Relaxed structures: Cd4S3Te

One point defect at a time was put into Cd4S3Te: Cd vacancy (site 2 of 4); S-on-Te antisite. The perfect cell has 32 atoms. Its lattice was held, and the atoms relaxed.

Cd4S3Te (Pm), relaxed in r2SCAN:
{"group": "Pm", "cell": {"a": 6.971, "b": 4.28, "c": 7.408, "beta": 90.12}, "sites": [["Cd", "1a", 0.0085, 0, 0.001], ["Cd", "1a", 0.5132, 0, 0.6899], ["Cd", "1b", 0.5141, 0.5, 0.1445], ["Cd", "1b", 0.9643, 0.5, 0.4985], ["S", "1a", 0.3774, 0, 0.0049], ["S", "1a", 0.8769, 0, 0.6747], ["S", "1b", 0.8808, 0.5, 0.1577], ["Te", "1b", 0.3688, 0.5, 0.4955]]}

A neutral Cd vacancy (site 2 of 4) in Cd4S3Te (Pm), 32-atom cell, spin-polarized, relaxed in r2SCAN:
31
Lattice="-6.9633 0 7.4011 6.9789 0 7.4157 -6.9711 8.5596 -0.0073" pbc="T T T"
Cd -3.351 4.263 2.237
S -0.817 0 2.455
Te -4.42 2.115 3.729
Te -4.404 6.416 3.727
Cd -0.314 2.173 3.802
Cd -7.285 6.387 3.795
S -0.821 2.135 6.244
S -7.793 6.425 6.237
Cd -3.298 2.155 6.347
Cd -10.269 6.405 6.34
S -0.815 6.423 6.269
Cd 3.598 2.065 6.395
Cd -3.373 6.495 6.388
S -4.335 0 7.349
Cd -6.949 4.344 7.344
S -4.341 4.292 7.342
S 2.63 4.267 7.35
Cd -6.912 0 7.417
S 2.581 0 7.371
Cd 0.022 4.216 7.351
Cd -3.274 0 9.633
Cd 3.658 0 9.577
Cd -3.343 4.297 9.646
S -0.823 0 9.829
S -7.803 4.296 9.816
S -0.832 4.264 9.824
Te -4.397 2.144 11.135
Cd -0.329 2.076 11.142
Te -4.412 6.445 11.137
Cd -7.3 6.484 11.134
S -0.808 2.137 13.677

A neutral Cd vacancy (site 2 of 4) in Cd4S3Te (Pm), 32-atom cell, spin-polarized, relaxed in PBEsol:
31
Lattice="-6.8994 0 7.3274 6.9163 0 7.3434 -6.9078 8.4733 -0.008" pbc="T T T"
Cd -3.326 4.219 2.221
S -0.802 0 2.434
Te -4.384 2.088 3.696
Te -4.368 6.356 3.696
Cd -0.31 2.159 3.766
Cd -7.218 6.314 3.758
S -0.8 2.088 6.195
S -7.708 6.385 6.187
S -0.808 6.361 6.203
Cd 3.566 2.038 6.336
Cd -3.261 2.14 6.279
Cd -10.169 6.333 6.272
Cd -3.342 6.436 6.328
Cd -6.839 0 7.346
S -4.288 0 7.273
S 2.529 0 7.306
Cd 0.016 4.174 7.272
S 2.603 4.222 7.275
Cd -6.892 4.299 7.264
S -4.305 4.251 7.267
Cd -3.243 0 9.546
Cd 3.633 0 9.484
Cd -3.318 4.254 9.557
S -0.802 0 9.695
S -0.824 4.217 9.725
S -7.732 4.257 9.717
Cd -0.325 2.045 11.026
Te -4.359 2.117 11.031
Cd -7.233 6.429 11.018
Te -4.376 6.385 11.031
S -0.8 2.112 13.539

A neutral S-on-Te antisite in Cd4S3Te (Pm), 32-atom cell, relaxed in r2SCAN:
32
Lattice="-6.9633 0 7.4011 6.9789 0 7.4157 -6.9711 8.5596 -0.0073" pbc="T T T"
Cd -3.332 4.271 2.255
S -0.788 0.023 2.423
Te -4.367 2.14 3.712
Cd -0.009 2.14 3.712
Cd -7.221 6.394 3.706
Te -4.384 6.417 3.723
Cd 3.482 2.14 6.149
S -0.755 2.14 6.205
S -7.81 6.419 6.237
S -0.839 6.42 6.245
Cd -3.324 2.14 6.307
Cd -3.409 6.374 6.363
Cd -10.38 6.465 6.355
S 2.639 0.013 7.339
S 2.639 4.267 7.339
Cd -6.921 0.023 7.367
S -4.333 0.055 7.427
S -4.333 4.225 7.427
Cd -6.921 4.256 7.367
Cd 0.055 4.286 7.43
Cd -6.916 8.553 7.423
Cd 3.646 0.008 9.671
S -0.924 0.024 9.832
Cd -3.493 0.148 9.828
Cd -3.493 4.132 9.828
S -7.751 4.257 9.825
S -0.924 4.256 9.832
S -4.376 2.14 11.14
Cd -0.203 2.14 11.116
Cd -7.213 6.446 11.114
Te -4.376 6.423 11.132
S -0.893 2.14 13.606

A neutral S-on-Te antisite in Cd4S3Te (Pm), 32-atom cell, relaxed in PBEsol:
32
Lattice="-6.8994 0 7.3274 6.9163 0 7.3434 -6.9078 8.4733 -0.008" pbc="T T T"
Cd -3.301 4.227 2.23
S -0.78 0.022 2.4
Te -4.328 2.118 3.678
Cd -0.01 2.118 3.676
Cd -7.155 6.328 3.668
Te -4.346 6.348 3.687
S -0.749 2.118 6.144
Cd 3.456 2.118 6.089
Cd -3.292 2.118 6.247
S -7.738 6.355 6.174
S -0.83 6.355 6.182
Cd -3.375 6.31 6.3
Cd -10.283 6.4 6.292
Cd -6.857 0.022 7.294
S 2.614 0.013 7.265
Cd -6.857 4.215 7.294
S 2.614 4.224 7.265
Cd -6.853 8.468 7.35
S -4.295 0.053 7.353
S -4.295 4.184 7.353
Cd 0.055 4.242 7.358
Cd 3.616 0.01 9.573
S -0.916 0.023 9.735
Cd -3.462 0.146 9.732
Cd -3.462 4.09 9.732
S -7.68 4.215 9.727
S -0.916 4.214 9.735
S -4.339 2.118 11.032
Cd -0.198 2.118 11.006
Cd -7.146 6.382 11.004
Te -4.337 6.362 11.023
S -0.882 2.118 13.472
